Relaxed structures: Rb5TlC2O6F2

In Rb5TlC2O6F2, every Tl atom was replaced by Na, Ag, In or Cs. Each began in the structure of Rb5TlC2O6F2, and the atoms and the lattice relaxed within its symmetry.

Rb5TlC2O6F2 (Pm), relaxed in r2SCAN (our DFT code):
{"group": "Pm", "cell": {"a": 7.52, "b": 5.97, "c": 7.55, "beta": 118.69}, "sites": [["C", "1a", 0.3458, 0, 0.6721], ["C", "1b", 0.6442, 0.5, 0.3145], ["F", "2c", 0.0126, 0.2575, 0.0055], ["O", "1a", 0.1779, 0, 0.5023], ["O", "1a", 0.3425, 0, 0.8416], ["O", "1a", 0.5182, 0, 0.6716], ["O", "1b", 0.4624, 0.5, 0.2962], ["O", "1b", 0.6651, 0.5, 0.1544], ["O", "1b", 0.8001, 0.5, 0.4907], ["Rb", "1a", 0.3465, 0, 0.2303], ["Rb", "1a", 0.7789, 0, 0.1097], ["Rb", "1a", 0.9048, 0, 0.6698], ["Rb", "1b", 0.1073, 0.5, 0.3543], ["Rb", "1b", 0.6542, 0.5, 0.7737], ["Tl", "1b", 0.2268, 0.5, 0.9078]]}

Rb5TlC2O6F2 (Pm), relaxed in vdW-DF2 (VASP):
{"group": "Pm", "cell": {"a": 7.677, "b": 6.064, "c": 7.685, "beta": 118.92}, "sites": [["C", "1a", 0.3418, 0, 0.6698], ["C", "1b", 0.6518, 0.5, 0.3214], ["F", "2c", 0.0079, 0.2548, 0.0029], ["O", "1a", 0.1746, 0, 0.4988], ["O", "1a", 0.3371, 0, 0.8385], ["O", "1a", 0.5145, 0, 0.6714], ["O", "1b", 0.4717, 0.5, 0.3051], ["O", "1b", 0.6707, 0.5, 0.1602], ["O", "1b", 0.8093, 0.5, 0.4974], ["Rb", "1a", 0.345, 0, 0.228], ["Rb", "1a", 0.778, 0, 0.113], ["Rb", "1a", 0.8958, 0, 0.664], ["Rb", "1b", 0.1116, 0.5, 0.3515], ["Rb", "1b", 0.655, 0.5, 0.7746], ["Tl", "1b", 0.2273, 0.5, 0.9006]]}

Rb5TlC2O6F2 (Pm), relaxed in HISS+SOC (our DFT code):
{"group": "Pm", "cell": {"a": 7.507, "b": 6.093, "c": 7.547, "beta": 118.23}, "sites": [["C", "1a", 0.3491, 0, 0.6743], ["C", "1b", 0.6392, 0.5, 0.3091], ["F", "2c", 0.0148, 0.2587, 0.0079], ["O", "1a", 0.1832, 0, 0.5079], ["O", "1a", 0.3463, 0, 0.8421], ["O", "1a", 0.5191, 0, 0.6717], ["O", "1b", 0.4575, 0.5, 0.2872], ["O", "1b", 0.6645, 0.5, 0.1534], ["O", "1b", 0.7895, 0.5, 0.4839], ["Rb", "1a", 0.3432, 0, 0.2332], ["Rb", "1a", 0.7763, 0, 0.1026], ["Rb", "1a", 0.9136, 0, 0.6764], ["Rb", "1b", 0.1013, 0.5, 0.3538], ["Rb", "1b", 0.6586, 0.5, 0.7752], ["Tl", "1b", 0.229, 0.5, 0.9136]]}

Rb5NaC2O6F2 (Pm), unstable to distortion according to a learned potential, relaxed in PBEsol (our DFT code):
{"group": "Pm", "cell": {"a": 7.416, "b": 5.944, "c": 7.5, "beta": 119.34}, "sites": [["C", "1a", 0.3225, 0, 0.6806], ["C", "1b", 0.6801, 0.5, 0.3371], ["F", "2c", 0.0191, 0.2419, 0.0022], ["Na", "1a", 0.2585, 0, 0.0258], ["O", "1a", 0.1445, 0, 0.6759], ["O", "1a", 0.33, 0, 0.5122], ["O", "1a", 0.4911, 0, 0.8575], ["O", "1b", 0.506, 0.5, 0.1674], ["O", "1b", 0.6829, 0.5, 0.5122], ["O", "1b", 0.8537, 0.5, 0.3335], ["Rb", "1a", 0.7564, 0, 0.6562], ["Rb", "1a", 0.8925, 0, 0.2307], ["Rb", "1b", 0.1222, 0.5, 0.7721], ["Rb", "1b", 0.241, 0.5, 0.3343], ["Rb", "1b", 0.6804, 0.5, 0.9002]]}

Rb5NaC2O6F2 (Pm), unstable to distortion according to a learned potential, relaxed in HSE06 (our DFT code):
{"group": "Pm", "cell": {"a": 7.477, "b": 6.103, "c": 7.608, "beta": 119.26}, "sites": [["C", "1a", 0.3193, 0, 0.6824], ["C", "1b", 0.6837, 0.5, 0.3381], ["F", "2c", 0.0206, 0.2406, 0.0015], ["Na", "1a", 0.25, 0, 0.0158], ["O", "1a", 0.1427, 0, 0.6745], ["O", "1a", 0.33, 0, 0.5195], ["O", "1a", 0.483, 0, 0.8566], ["O", "1b", 0.5135, 0.5, 0.1716], ["O", "1b", 0.6846, 0.5, 0.5085], ["O", "1b", 0.8552, 0.5, 0.3358], ["Rb", "1a", 0.7529, 0, 0.6555], ["Rb", "1a", 0.8948, 0, 0.2316], ["Rb", "1b", 0.1216, 0.5, 0.7717], ["Rb", "1b", 0.2435, 0.5, 0.3309], ["Rb", "1b", 0.684, 0.5, 0.9044]]}

Rb5NaC2O6F2 (Pm), unstable to distortion according to a learned potential, relaxed in HISS+SOC (our DFT code):
{"group": "Pm", "cell": {"a": 7.433, "b": 6.039, "c": 7.549, "beta": 119.31}, "sites": [["C", "1a", 0.3203, 0, 0.682], ["C", "1b", 0.6824, 0.5, 0.3376], ["F", "2c", 0.0203, 0.2407, 0.0016], ["Na", "1a", 0.2529, 0, 0.0191], ["O", "1a", 0.1443, 0, 0.6752], ["O", "1a", 0.3299, 0, 0.5183], ["O", "1a", 0.4848, 0, 0.856], ["O", "1b", 0.5119, 0.5, 0.1709], ["O", "1b", 0.6837, 0.5, 0.5084], ["O", "1b", 0.8537, 0.5, 0.3351], ["Rb", "1a", 0.7544, 0, 0.656], ["Rb", "1a", 0.8938, 0, 0.2312], ["Rb", "1b", 0.1221, 0.5, 0.7719], ["Rb", "1b", 0.2423, 0.5, 0.3323], ["Rb", "1b", 0.6828, 0.5, 0.9026]]}

Rb5AgC2O6F2 (Pm), unstable to distortion according to a learned potential, relaxed in PBEsol (our DFT code):
{"group": "Pm", "cell": {"a": 7.45, "b": 5.894, "c": 7.529, "beta": 118.43}, "sites": [["Ag", "1b", 0.2503, 0.5, 0.9769], ["C", "1a", 0.3507, 0, 0.6613], ["C", "1b", 0.6306, 0.5, 0.321], ["F", "2c", 0.0111, 0.2602, 0.9973], ["O", "1a", 0.182, 0, 0.4899], ["O", "1a", 0.3452, 0, 0.8306], ["O", "1a", 0.526, 0, 0.6622], ["O", "1b", 0.4714, 0.5, 0.3477], ["O", "1b", 0.6021, 0.5, 0.1342], ["O", "1b", 0.8112, 0.5, 0.4708], ["Rb", "1a", 0.3465, 0, 0.2199], ["Rb", "1a", 0.7736, 0, 0.0959], ["Rb", "1a", 0.9204, 0, 0.6701], ["Rb", "1b", 0.107, 0.5, 0.3525], ["Rb", "1b", 0.6609, 0.5, 0.7725]]}

Rb5AgC2O6F2 (Pm), unstable to distortion according to a learned potential, relaxed in HSE06 (our DFT code):
{"group": "Pm", "cell": {"a": 7.513, "b": 6.087, "c": 7.631, "beta": 118.58}, "sites": [["Ag", "1b", 0.25, 0.5, 0.9763], ["C", "1a", 0.3494, 0, 0.6614], ["C", "1b", 0.6327, 0.5, 0.3207], ["F", "2c", 0.012, 0.2596, 0.9984], ["O", "1a", 0.1825, 0, 0.4937], ["O", "1a", 0.3448, 0, 0.8275], ["O", "1a", 0.5214, 0, 0.6617], ["O", "1b", 0.4731, 0.5, 0.3424], ["O", "1b", 0.6096, 0.5, 0.1403], ["O", "1b", 0.8088, 0.5, 0.4716], ["Rb", "1a", 0.3445, 0, 0.2236], ["Rb", "1a", 0.7726, 0, 0.0927], ["Rb", "1a", 0.9202, 0, 0.6722], ["Rb", "1b", 0.1025, 0.5, 0.3485], ["Rb", "1b", 0.6639, 0.5, 0.7708]]}

Rb5AgC2O6F2 (Pm), unstable to distortion according to a learned potential, relaxed in HISS+SOC (our DFT code):
{"group": "Pm", "cell": {"a": 7.463, "b": 6.015, "c": 7.573, "beta": 118.74}, "sites": [["Ag", "1b", 0.2491, 0.5, 0.9722], ["C", "1a", 0.3478, 0, 0.662], ["C", "1b", 0.635, 0.5, 0.3211], ["F", "2c", 0.0125, 0.2593, 0.9982], ["O", "1a", 0.1808, 0, 0.4936], ["O", "1a", 0.3431, 0, 0.8283], ["O", "1a", 0.5202, 0, 0.663], ["O", "1b", 0.4736, 0.5, 0.3402], ["O", "1b", 0.6139, 0.5, 0.1415], ["O", "1b", 0.8105, 0.5, 0.4744], ["Rb", "1a", 0.3454, 0, 0.2239], ["Rb", "1a", 0.7738, 0, 0.0951], ["Rb", "1a", 0.9163, 0, 0.6702], ["Rb", "1b", 0.1026, 0.5, 0.3473], ["Rb", "1b", 0.6628, 0.5, 0.7708]]}

Rb5InC2O6F2 (Pm), relaxed in PBEsol (our DFT code):
{"group": "Pm", "cell": {"a": 7.421, "b": 6.005, "c": 7.525, "beta": 117.62}, "sites": [["C", "1a", 0.3563, 0, 0.6756], ["C", "1b", 0.6289, 0.5, 0.3004], ["F", "2c", 0.0233, 0.2636, 0.0111], ["In", "1b", 0.2184, 0.5, 0.9217], ["O", "1a", 0.1879, 0, 0.5071], ["O", "1a", 0.3527, 0, 0.8455], ["O", "1a", 0.5306, 0, 0.6719], ["O", "1b", 0.4382, 0.5, 0.2684], ["O", "1b", 0.6658, 0.5, 0.1488], ["O", "1b", 0.7731, 0.5, 0.4806], ["Rb", "1a", 0.3522, 0, 0.2355], ["Rb", "1a", 0.7797, 0, 0.1014], ["Rb", "1a", 0.9209, 0, 0.678], ["Rb", "1b", 0.1013, 0.5, 0.368], ["Rb", "1b", 0.6475, 0.5, 0.7748]]}

Rb5InC2O6F2 (Pm), relaxed in HSE06 (our DFT code):
{"group": "Pm", "cell": {"a": 7.484, "b": 6.18, "c": 7.629, "beta": 117.08}, "sites": [["C", "1a", 0.3612, 0, 0.6766], ["C", "1b", 0.6226, 0.5, 0.2953], ["F", "2c", 0.0265, 0.2654, 0.0141], ["In", "1b", 0.2153, 0.5, 0.9255], ["O", "1a", 0.1961, 0, 0.5135], ["O", "1a", 0.3577, 0, 0.8428], ["O", "1a", 0.5317, 0, 0.6711], ["O", "1b", 0.4336, 0.5, 0.2592], ["O", "1b", 0.6654, 0.5, 0.151], ["O", "1b", 0.7588, 0.5, 0.4724], ["Rb", "1a", 0.3525, 0, 0.2384], ["Rb", "1a", 0.7781, 0, 0.0964], ["Rb", "1a", 0.9281, 0, 0.6826], ["Rb", "1b", 0.0976, 0.5, 0.3701], ["Rb", "1b", 0.6482, 0.5, 0.7769]]}

Rb5InC2O6F2 (Pm), relaxed in HISS+SOC (our DFT code):
{"group": "Pm", "cell": {"a": 7.43, "b": 6.116, "c": 7.579, "beta": 116.95}, "sites": [["C", "1a", 0.362, 0, 0.6781], ["C", "1b", 0.621, 0.5, 0.2932], ["F", "2c", 0.0281, 0.2662, 0.0147], ["In", "1b", 0.2136, 0.5, 0.9235], ["O", "1a", 0.1972, 0, 0.5152], ["O", "1a", 0.3583, 0, 0.8443], ["O", "1a", 0.5327, 0, 0.6725], ["O", "1b", 0.4312, 0.5, 0.2542], ["O", "1b", 0.6669, 0.5, 0.1508], ["O", "1b", 0.755, 0.5, 0.4709], ["Rb", "1a", 0.3538, 0, 0.239], ["Rb", "1a", 0.7789, 0, 0.0975], ["Rb", "1a", 0.9275, 0, 0.6826], ["Rb", "1b", 0.0982, 0.5, 0.3712], ["Rb", "1b", 0.6476, 0.5, 0.7776]]}

CsRb5C2O6F2 (Pm), relaxed in PBEsol (our DFT code):
{"group": "Pm", "cell": {"a": 7.573, "b": 6.033, "c": 7.606, "beta": 119.01}, "sites": [["C", "1a", 0.3331, 0, 0.6656], ["C", "1b", 0.6698, 0.5, 0.3368], ["Cs", "1a", 0.8775, 0, 0.2319], ["F", "2c", 0.0015, 0.2521, 0.9959], ["O", "1a", 0.166, 0, 0.6744], ["O", "1a", 0.3293, 0, 0.4929], ["O", "1a", 0.505, 0, 0.831], ["O", "1b", 0.5001, 0.5, 0.1687], ["O", "1b", 0.6697, 0.5, 0.5077], ["O", "1b", 0.84, 0.5, 0.3338], ["Rb", "1a", 0.3298, 0, 0.1034], ["Rb", "1a", 0.7736, 0, 0.6687], ["Rb", "1b", 0.1067, 0.5, 0.7695], ["Rb", "1b", 0.2269, 0.5, 0.3288], ["Rb", "1b", 0.6695, 0.5, 0.8949]]}

CsRb5C2O6F2 (Pm), relaxed in vdW-DF2 (VASP):
{"group": "Pm", "cell": {"a": 7.75, "b": 6.108, "c": 7.774, "beta": 118.96}, "sites": [["C", "1a", 0.3341, 0, 0.6651], ["C", "1b", 0.6688, 0.5, 0.3374], ["Cs", "1a", 0.8709, 0, 0.2305], ["F", "2c", 0.0016, 0.2528, 0.9953], ["O", "1a", 0.1696, 0, 0.6759], ["O", "1a", 0.3285, 0, 0.4929], ["O", "1a", 0.505, 0, 0.8279], ["O", "1b", 0.5003, 0.5, 0.1711], ["O", "1b", 0.6694, 0.5, 0.5073], ["O", "1b", 0.8368, 0.5, 0.3337], ["Rb", "1a", 0.333, 0, 0.1102], ["Rb", "1a", 0.7765, 0, 0.665], ["Rb", "1b", 0.1158, 0.5, 0.7729], ["Rb", "1b", 0.2242, 0.5, 0.3334], ["Rb", "1b", 0.664, 0.5, 0.886]]}

CsRb5C2O6F2 (Pm), relaxed in HSE06 (our DFT code):
{"group": "Pm", "cell": {"a": 7.671, "b": 6.203, "c": 7.705, "beta": 119.04}, "sites": [["C", "1a", 0.334, 0, 0.6668], ["C", "1b", 0.6696, 0.5, 0.3363], ["Cs", "1a", 0.8806, 0, 0.234], ["F", "2c", 0.0013, 0.2525, 0.9953], ["O", "1a", 0.1697, 0, 0.6743], ["O", "1a", 0.3311, 0, 0.4981], ["O", "1a", 0.502, 0, 0.8294], ["O", "1b", 0.5037, 0.5, 0.1714], ["O", "1b", 0.669, 0.5, 0.5033], ["O", "1b", 0.8367, 0.5, 0.3339], ["Rb", "1a", 0.3266, 0, 0.0993], ["Rb", "1a", 0.7719, 0, 0.6715], ["Rb", "1b", 0.1023, 0.5, 0.7672], ["Rb", "1b", 0.2286, 0.5, 0.3261], ["Rb", "1b", 0.6715, 0.5, 0.898]]}

CsRb5C2O6F2 (Pm), relaxed in HISS+SOC (our DFT code):
{"group": "Pm", "cell": {"a": 7.616, "b": 6.135, "c": 7.651, "beta": 119.01}, "sites": [["C", "1a", 0.3339, 0, 0.6667], ["C", "1b", 0.6697, 0.5, 0.3364], ["Cs", "1a", 0.879, 0, 0.2333], ["F", "2c", 0.0014, 0.2525, 0.9953], ["O", "1a", 0.1696, 0, 0.6744], ["O", "1a", 0.3309, 0, 0.4979], ["O", "1a", 0.502, 0, 0.8293], ["O", "1b", 0.5038, 0.5, 0.1714], ["O", "1b", 0.669, 0.5, 0.5035], ["O", "1b", 0.8369, 0.5, 0.334], ["Rb", "1a", 0.3277, 0, 0.1007], ["Rb", "1a", 0.7725, 0, 0.6706], ["Rb", "1b", 0.1036, 0.5, 0.7674], ["Rb", "1b", 0.2279, 0.5, 0.3268], ["Rb", "1b", 0.6707, 0.5, 0.8969]]}
